Computed properties of TiPtS4 (P2/m)

TiPtS4 was derived from HfPtTe4 (P2/m; itself made from PtSe2 by substitution) by replacing Te by S, then replacing Hf by Ti.

How was it computed?
PBE+D3(BJ): plane-wave DFT, gave the structure

Computing times, on virtual CPUs of a shared Intel Xeon (Granite Rapids) server
Method | k-points | One run
PBE+D3(BJ) | 7×11×7 | 75 s on 1 CPU
One run is the wall time to compute the 6-atom cell from scratch, at fixed geometry with those k-points, plus any analysis of its bands, orbitals and charges, which differs between methods.

A machine-learned potential finds that this structure, once disturbed, distorts and gains at least 27 meV per atom. Spin-orbit coupling is left out of the properties listed below, though the crystal holds Pt. The formation energy's elemental references include the S8 molecule.

What does the calculation predict?
Property | PBE+D3(BJ)
Band gap (eV) | 0.26
Formation energy (eV/atom) | −0.862
Volume per atom (Å³) | 18.23

Where are the atoms?
data_TiPtS4
_symmetry_space_group_name_H-M 'P2/m'
_symmetry_Int_Tables_number 10
_cell_length_a 5.447
_cell_length_b 3.479
_cell_length_c 5.774
_cell_angle_alpha 90
_cell_angle_beta 91.77
_cell_angle_gamma 90
loop_
_atom_site_label
_atom_site_fract_x
_atom_site_fract_y
_atom_site_fract_z
S1 0.253 0.5 0.664
S2 0.2623 0 0.1688
Ti1 0 0.5 0
Pt1 0 0 0.5

Ti has 6 S at 2.41 to 2.44 Å; Pt has 6 S at 2.40 to 2.42 Å.